Relaxed structures: MgAl23N16As8

A second Mg atom was put on Al sites at different distances from the first, in Mg-doped Al3N2As. All runs used one cell of 48 atoms, in which the atoms and the lattice relaxed.

MgAl23N16As8 (P3m1), relaxed in r2SCAN:
{"group": "P3m1", "cell": {"a": 6.731, "c": 16.913}, "sites": [["Al", "1a", 0, 0, 0.1397], ["Al", "1a", 0, 0, 0.8547], ["Al", "1b", "1/3", "2/3", 0.3599], ["Al", "1b", "1/3", "2/3", 0.6389], ["Al", "1b", "1/3", "2/3", 0.9977], ["Al", "3d", 0.0004, 0.5002, 0.1389], ["Al", "3d", 0.0004, 0.5002, 0.8577], ["Al", "3d", 0.3289, 0.1645, 0.3581], ["Al", "3d", 0.3321, 0.1661, 0.9976], ["Al", "3d", 0.3418, 0.1709, 0.639], ["Al", "3d", 0.5043, 0.0085, 0.4981], ["As", "1a", 0, 0, 0.7083], ["As", "1b", "1/3", "2/3", 0.212], ["As", "3d", 0.0023, 0.5011, 0.7141], ["As", "3d", 0.3345, 0.1672, 0.2111], ["Mg", "1a", 0, 0, 0.5016], ["N", "1a", 0, 0, 0.0274], ["N", "1a", 0, 0, 0.3793], ["N", "1b", "1/3", "2/3", 0.5277], ["N", "1b", "1/3", "2/3", 0.8864], ["N", "3d", 0.0003, 0.5002, 0.0266], ["N", "3d", 0.0004, 0.5002, 0.3855], ["N", "3d", 0.3324, 0.1662, 0.8859], ["N", "3d", 0.3559, 0.178, 0.5296]]}

MgAl23N16As8 (P3m1), relaxed in PBEsol:
{"group": "P3m1", "cell": {"a": 6.701, "c": 17.046}, "sites": [["Al", "1a", 0, 0, 0.1382], ["Al", "1a", 0, 0, 0.8558], ["Al", "1b", "1/3", "2/3", 0.3612], ["Al", "1b", "1/3", "2/3", 0.6373], ["Al", "1b", "1/3", "2/3", 0.9975], ["Al", "3d", 0.0002, 0.5001, 0.8588], ["Al", "3d", 0.0016, 0.5008, 0.1373], ["Al", "3d", 0.3296, 0.1648, 0.3591], ["Al", "3d", 0.3321, 0.166, 0.9974], ["Al", "3d", 0.3421, 0.1711, 0.638], ["Al", "3d", 0.5038, 0.0076, 0.4982], ["As", "1a", 0, 0, 0.7093], ["As", "1b", "1/3", "2/3", 0.2136], ["As", "3d", 0.003, 0.5015, 0.7151], ["As", "3d", 0.335, 0.1675, 0.212], ["Mg", "1a", 0, 0, 0.5012], ["N", "1a", 0, 0, 0.0266], ["N", "1a", 0, 0, 0.3793], ["N", "1b", "1/3", "2/3", 0.5265], ["N", "1b", "1/3", "2/3", 0.8864], ["N", "3d", 0.0001, 0.5, 0.3858], ["N", "3d", 0.0003, 0.5001, 0.0257], ["N", "3d", 0.3323, 0.1662, 0.886], ["N", "3d", 0.355, 0.1775, 0.5291]]}

MgAl23N16As8 (P3m1), relaxed in r2SCAN+D3(BJ)-ATM:
{"group": "P3m1", "cell": {"a": 6.712, "c": 16.868}, "sites": [["Al", "1a", 0, 0, 0.1397], ["Al", "1a", 0, 0, 0.8548], ["Al", "1b", "1/3", "2/3", 0.3598], ["Al", "1b", "1/3", "2/3", 0.6389], ["Al", "1b", "1/3", "2/3", 0.9978], ["Al", "3d", 0.0004, 0.5002, 0.8578], ["Al", "3d", 0.0005, 0.5002, 0.1389], ["Al", "3d", 0.329, 0.1645, 0.3583], ["Al", "3d", 0.3321, 0.1661, 0.9976], ["Al", "3d", 0.3417, 0.1708, 0.639], ["Al", "3d", 0.5041, 0.0081, 0.4981], ["As", "1a", 0, 0, 0.7084], ["As", "1b", "1/3", "2/3", 0.2121], ["As", "3d", 0.0022, 0.5011, 0.7142], ["As", "3d", 0.3345, 0.1673, 0.2113], ["Mg", "1a", 0, 0, 0.5016], ["N", "1a", 0, 0, 0.0273], ["N", "1a", 0, 0, 0.3793], ["N", "1b", "1/3", "2/3", 0.5275], ["N", "1b", "1/3", "2/3", 0.8864], ["N", "3d", 0.0002, 0.5001, 0.0265], ["N", "3d", 0.0004, 0.5002, 0.3853], ["N", "3d", 0.3324, 0.1662, 0.8858], ["N", "3d", 0.3556, 0.1778, 0.5294]]}

MgAl11N8As4 (Cm), close pair, relaxed in r2SCAN:
{"group": "Cm", "cell": {"a": 11.575, "b": 6.699, "c": 17.073, "beta": 90.03}, "sites": [["Al", "2a", 0.1622, 0.5, 0.4982], ["Al", "2a", 0.1664, 0, 0.8568], ["Al", "2a", 0.1669, 0.5, 0.8588], ["Al", "2a", 0.167, 0.5, 0.1381], ["Al", "2a", 0.1721, 0, 0.1395], ["Al", "2a", 0.3323, 0, 0.379], ["Al", "2a", 0.3331, 0, 0.9976], ["Al", "2a", 0.3336, 0.5, 0.9986], ["Al", "2a", 0.3344, 0.5, 0.3559], ["Al", "2a", 0.3353, 0.5, 0.6404], ["Al", "4b", 0.08, 0.2528, 0.6413], ["Al", "4b", 0.0836, 0.2492, 0.9985], ["Al", "4b", 0.0848, 0.2455, 0.3545], ["Al", "4b", 0.4138, 0.242, 0.1389], ["Al", "4b", 0.4168, 0.2508, 0.8589], ["Al", "4b", 0.421, 0.2519, 0.4946], ["As", "2a", 0.1675, 0.5, 0.7151], ["As", "2a", 0.1709, 0, 0.7126], ["As", "2a", 0.3341, 0, 0.2187], ["As", "2a", 0.3347, 0.5, 0.2102], ["As", "4b", 0.083, 0.2494, 0.2095], ["As", "4b", 0.4125, 0.2437, 0.7167], ["Mg", "2a", 0.1595, 0, 0.4984], ["Mg", "2a", 0.3371, 0, 0.6231], ["N", "2a", 0.1639, 0, 0.3783], ["N", "2a", 0.1668, 0.5, 0.0272], ["N", "2a", 0.167, 0.5, 0.3856], ["N", "2a", 0.1673, 0, 0.0281], ["N", "2a", 0.3331, 0, 0.8873], ["N", "2a", 0.3334, 0.5, 0.8881], ["N", "2a", 0.334, 0.5, 0.5295], ["N", "2a", 0.3424, 0, 0.5058], ["N", "4b", 0.0769, 0.2669, 0.5325], ["N", "4b", 0.0837, 0.2496, 0.8876], ["N", "4b", 0.4165, 0.2493, 0.0275], ["N", "4b", 0.4199, 0.2589, 0.3839]]}

MgAl11N8As4 (Cm), close pair, relaxed in PBEsol:
{"group": "Cm", "cell": {"a": 11.508, "b": 6.658, "c": 17.238, "beta": 90.01}, "sites": [["Al", "2a", 0.1638, 0, 0.6394], ["Al", "2a", 0.1658, 0, 0.3573], ["Al", "2a", 0.1664, 0, 0.9979], ["Al", "2a", 0.167, 0.5, 0.9968], ["Al", "2a", 0.1673, 0.5, 0.3815], ["Al", "2a", 0.3256, 0.5, 0.1376], ["Al", "2a", 0.3327, 0, 0.1363], ["Al", "2a", 0.333, 0, 0.8584], ["Al", "2a", 0.3335, 0.5, 0.8573], ["Al", "2a", 0.3373, 0, 0.499], ["Al", "4b", 0.0789, 0.2463, 0.495], ["Al", "4b", 0.083, 0.2492, 0.8592], ["Al", "4b", 0.0879, 0.2614, 0.1371], ["Al", "4b", 0.4151, 0.2536, 0.3557], ["Al", "4b", 0.4163, 0.2507, 0.9979], ["Al", "4b", 0.4202, 0.2487, 0.6409], ["As", "2a", 0.1647, 0, 0.2113], ["As", "2a", 0.1663, 0.5, 0.2226], ["As", "2a", 0.3268, 0.5, 0.714], ["As", "2a", 0.3321, 0, 0.7152], ["As", "4b", 0.0888, 0.2593, 0.7175], ["As", "4b", 0.418, 0.2515, 0.2102], ["Mg", "2a", 0.1628, 0.5, 0.621], ["Mg", "2a", 0.3412, 0.5, 0.4982], ["N", "2a", 0.158, 0.5, 0.5046], ["N", "2a", 0.1662, 0, 0.5289], ["N", "2a", 0.1665, 0, 0.8879], ["N", "2a", 0.1667, 0.5, 0.8871], ["N", "2a", 0.3328, 0.5, 0.0273], ["N", "2a", 0.3331, 0, 0.3862], ["N", "2a", 0.3332, 0, 0.0265], ["N", "2a", 0.3359, 0.5, 0.3784], ["N", "4b", 0.0798, 0.2412, 0.3844], ["N", "4b", 0.0836, 0.2507, 0.0268], ["N", "4b", 0.4162, 0.2503, 0.8875], ["N", "4b", 0.423, 0.2337, 0.5326]]}

MgAl11N8As4 (Cm), close pair, relaxed in r2SCAN+D3(BJ)-ATM:
{"group": "Cm", "cell": {"a": 11.541, "b": 6.679, "c": 17.029, "beta": 90.03}, "sites": [["Al", "2a", 0.1624, 0.5, 0.4982], ["Al", "2a", 0.1664, 0, 0.8568], ["Al", "2a", 0.167, 0.5, 0.8589], ["Al", "2a", 0.167, 0.5, 0.1381], ["Al", "2a", 0.1723, 0, 0.1396], ["Al", "2a", 0.3323, 0, 0.3787], ["Al", "2a", 0.3331, 0, 0.9976], ["Al", "2a", 0.3336, 0.5, 0.9987], ["Al", "2a", 0.3343, 0.5, 0.3558], ["Al", "2a", 0.3353, 0.5, 0.6404], ["Al", "4b", 0.08, 0.2526, 0.6412], ["Al", "4b", 0.0836, 0.2492, 0.9986], ["Al", "4b", 0.0848, 0.2457, 0.3546], ["Al", "4b", 0.4137, 0.2415, 0.139], ["Al", "4b", 0.4168, 0.2509, 0.8589], ["Al", "4b", 0.4209, 0.2522, 0.4946], ["As", "2a", 0.1675, 0.5, 0.7153], ["As", "2a", 0.1711, 0, 0.7128], ["As", "2a", 0.3341, 0, 0.2194], ["As", "2a", 0.3348, 0.5, 0.2102], ["As", "4b", 0.0829, 0.2493, 0.2096], ["As", "4b", 0.4124, 0.2434, 0.7168], ["Mg", "2a", 0.1596, 0, 0.4984], ["Mg", "2a", 0.3371, 0, 0.623], ["N", "2a", 0.1638, 0, 0.3782], ["N", "2a", 0.1668, 0.5, 0.0271], ["N", "2a", 0.167, 0.5, 0.3855], ["N", "2a", 0.1673, 0, 0.0281], ["N", "2a", 0.3332, 0, 0.8872], ["N", "2a", 0.3335, 0.5, 0.8881], ["N", "2a", 0.334, 0.5, 0.5294], ["N", "2a", 0.3423, 0, 0.5058], ["N", "4b", 0.077, 0.2667, 0.5324], ["N", "4b", 0.0837, 0.2495, 0.8876], ["N", "4b", 0.4164, 0.2492, 0.0275], ["N", "4b", 0.4199, 0.2588, 0.3837]]}

MgAl11N8As4 (P3m1), middle pair, relaxed in r2SCAN:
{"group": "P3m1", "cell": {"a": 6.69, "c": 17.088}, "sites": [["Al", "1b", "1/3", "2/3", 0.1389], ["Al", "1b", "1/3", "2/3", 0.8563], ["Al", "1c", "2/3", "1/3", 0.3783], ["Al", "1c", "2/3", "1/3", 0.9976], ["Al", "3d", 0.1608, 0.3215, 0.6407], ["Al", "3d", 0.1671, 0.3343, 0.9985], ["Al", "3d", 0.1681, 0.3363, 0.3544], ["Al", "3d", 0.3164, 0.1582, 0.4953], ["Al", "3d", 0.3328, 0.1664, 0.859], ["Al", "3d", 0.3442, 0.1721, 0.1388], ["As", "1b", "1/3", "2/3", 0.7098], ["As", "1c", "2/3", "1/3", 0.2189], ["As", "3d", 0.165, 0.33, 0.2094], ["As", "3d", 0.3444, 0.1722, 0.7172], ["Mg", "1b", "1/3", "2/3", 0.5004], ["Mg", "1c", "2/3", "1/3", 0.6247], ["N", "1b", "1/3", "2/3", 0.0281], ["N", "1b", "1/3", "2/3", 0.3782], ["N", "1c", "2/3", "1/3", 0.5071], ["N", "1c", "2/3", "1/3", 0.8877], ["N", "3d", 0.1553, 0.3107, 0.5318], ["N", "3d", 0.1672, 0.3345, 0.8877], ["N", "3d", 0.3241, 0.162, 0.3843], ["N", "3d", 0.3346, 0.1673, 0.0275]]}

MgAl11N8As4 (P3m1), middle pair, relaxed in PBEsol:
{"group": "P3m1", "cell": {"a": 6.647, "c": 17.26}, "sites": [["Al", "1b", "1/3", "2/3", 0.137], ["Al", "1b", "1/3", "2/3", 0.8558], ["Al", "1c", "2/3", "1/3", 0.3805], ["Al", "1c", "2/3", "1/3", 0.9969], ["Al", "3d", 0.1597, 0.3195, 0.6401], ["Al", "3d", 0.1671, 0.3342, 0.9978], ["Al", "3d", 0.1679, 0.3358, 0.3555], ["Al", "3d", 0.3161, 0.1581, 0.4955], ["Al", "3d", 0.3324, 0.1662, 0.8595], ["Al", "3d", 0.3513, 0.1757, 0.1368], ["As", "1b", "1/3", "2/3", 0.7098], ["As", "1c", "2/3", "1/3", 0.224], ["As", "3d", 0.1638, 0.3276, 0.21], ["As", "3d", 0.3491, 0.1746, 0.7184], ["Mg", "1b", "1/3", "2/3", 0.5007], ["Mg", "1c", "2/3", "1/3", 0.6225], ["N", "1b", "1/3", "2/3", 0.0273], ["N", "1b", "1/3", "2/3", 0.3785], ["N", "1c", "2/3", "1/3", 0.5059], ["N", "1c", "2/3", "1/3", 0.8876], ["N", "3d", 0.1559, 0.3117, 0.5318], ["N", "3d", 0.1674, 0.3347, 0.8876], ["N", "3d", 0.3234, 0.1617, 0.3849], ["N", "3d", 0.3344, 0.1672, 0.0266]]}

MgAl11N8As4 (P3m1), middle pair, relaxed in r2SCAN+D3(BJ)-ATM:
{"group": "P3m1", "cell": {"a": 6.67, "c": 17.044}, "sites": [["Al", "1b", "1/3", "2/3", 0.1389], ["Al", "1b", "1/3", "2/3", 0.8563], ["Al", "1c", "2/3", "1/3", 0.3777], ["Al", "1c", "2/3", "1/3", 0.9977], ["Al", "3d", 0.1606, 0.3212, 0.6406], ["Al", "3d", 0.1671, 0.3343, 0.9986], ["Al", "3d", 0.1681, 0.3363, 0.3545], ["Al", "3d", 0.317, 0.1585, 0.4952], ["Al", "3d", 0.3328, 0.1664, 0.8591], ["Al", "3d", 0.3445, 0.1722, 0.1389], ["As", "1b", "1/3", "2/3", 0.7099], ["As", "1c", "2/3", "1/3", 0.2194], ["As", "3d", 0.165, 0.33, 0.2096], ["As", "3d", 0.3448, 0.1724, 0.7174], ["Mg", "1b", "1/3", "2/3", 0.5004], ["Mg", "1c", "2/3", "1/3", 0.6246], ["N", "1b", "1/3", "2/3", 0.028], ["N", "1b", "1/3", "2/3", 0.3782], ["N", "1c", "2/3", "1/3", 0.5072], ["N", "1c", "2/3", "1/3", 0.8877], ["N", "3d", 0.1555, 0.311, 0.5316], ["N", "3d", 0.1672, 0.3345, 0.8877], ["N", "3d", 0.3242, 0.1621, 0.3841], ["N", "3d", 0.3347, 0.1673, 0.0275]]}

MgAl11N8As4 (P3m1), far pair, relaxed in r2SCAN:
{"group": "P3m1", "cell": {"a": 6.713, "c": 17.095}, "sites": [["Al", "1a", 0, 0, 0.1381], ["Al", "1b", "1/3", "2/3", 0.3591], ["Al", "1b", "1/3", "2/3", 0.6372], ["Al", "1b", "1/3", "2/3", 0.9978], ["Al", "3d", 0.0012, 0.5006, 0.1395], ["Al", "3d", 0.3286, 0.1643, 0.3581], ["Al", "3d", 0.3356, 0.1678, 0.9969], ["Al", "3d", 0.3429, 0.1715, 0.6354], ["Al", "3d", 0.504, 0.0079, 0.8611], ["Al", "3d", 0.5042, 0.0084, 0.4963], ["As", "1a", 0, 0, 0.7037], ["As", "1b", "1/3", "2/3", 0.2139], ["As", "3d", 0.0013, 0.5006, 0.714], ["As", "3d", 0.3331, 0.1666, 0.2121], ["Mg", "1a", 0, 0, 0.5011], ["Mg", "1a", 0, 0, 0.8566], ["N", "1a", 0, 0, 0.0277], ["N", "1a", 0, 0, 0.3794], ["N", "1b", "1/3", "2/3", 0.5268], ["N", "1b", "1/3", "2/3", 0.8875], ["N", "3d", 0.0008, 0.5004, 0.3848], ["N", "3d", 0.0024, 0.5012, 0.0297], ["N", "3d", 0.3536, 0.1768, 0.8887], ["N", "3d", 0.3574, 0.1787, 0.5272]]}

MgAl11N8As4 (P3m1), far pair, relaxed in PBEsol:
{"group": "P3m1", "cell": {"a": 6.687, "c": 17.196}, "sites": [["Al", "1a", 0, 0, 0.1368], ["Al", "1b", "1/3", "2/3", 0.3599], ["Al", "1b", "1/3", "2/3", 0.6364], ["Al", "1b", "1/3", "2/3", 0.9977], ["Al", "3d", 0.0009, 0.5005, 0.1381], ["Al", "3d", 0.3291, 0.1646, 0.3594], ["Al", "3d", 0.335, 0.1675, 0.9967], ["Al", "3d", 0.3443, 0.1722, 0.6347], ["Al", "3d", 0.5036, 0.0072, 0.8618], ["Al", "3d", 0.5036, 0.0072, 0.4964], ["As", "1a", 0, 0, 0.704], ["As", "1b", "1/3", "2/3", 0.2146], ["As", "3d", 0.0018, 0.5009, 0.7149], ["As", "3d", 0.3331, 0.1665, 0.2132], ["Mg", "1a", 0, 0, 0.5011], ["Mg", "1a", 0, 0, 0.8564], ["N", "1a", 0, 0, 0.027], ["N", "1a", 0, 0, 0.3797], ["N", "1b", "1/3", "2/3", 0.5262], ["N", "1b", "1/3", "2/3", 0.8873], ["N", "3d", 0.0009, 0.5004, 0.3851], ["N", "3d", 0.0023, 0.5011, 0.0287], ["N", "3d", 0.3525, 0.1763, 0.8886], ["N", "3d", 0.3566, 0.1783, 0.5267]]}

MgAl11N8As4 (P3m1), far pair, relaxed in r2SCAN+D3(BJ)-ATM:
{"group": "P3m1", "cell": {"a": 6.694, "c": 17.047}, "sites": [["Al", "1a", 0, 0, 0.1382], ["Al", "1b", "1/3", "2/3", 0.359], ["Al", "1b", "1/3", "2/3", 0.6372], ["Al", "1b", "1/3", "2/3", 0.9978], ["Al", "3d", 0.0011, 0.5006, 0.1395], ["Al", "3d", 0.3287, 0.1643, 0.3582], ["Al", "3d", 0.3355, 0.1677, 0.997], ["Al", "3d", 0.3429, 0.1714, 0.6354], ["Al", "3d", 0.5038, 0.0076, 0.861], ["Al", "3d", 0.504, 0.008, 0.4963], ["As", "1a", 0, 0, 0.704], ["As", "1b", "1/3", "2/3", 0.214], ["As", "3d", 0.0013, 0.5006, 0.7141], ["As", "3d", 0.3331, 0.1666, 0.2123], ["Mg", "1a", 0, 0, 0.5011], ["Mg", "1a", 0, 0, 0.8566], ["N", "1a", 0, 0, 0.0276], ["N", "1a", 0, 0, 0.3794], ["N", "1b", "1/3", "2/3", 0.5267], ["N", "1b", "1/3", "2/3", 0.8873], ["N", "3d", 0.0009, 0.5004, 0.3847], ["N", "3d", 0.0024, 0.5012, 0.0295], ["N", "3d", 0.3533, 0.1767, 0.8886], ["N", "3d", 0.357, 0.1785, 0.5271]]}
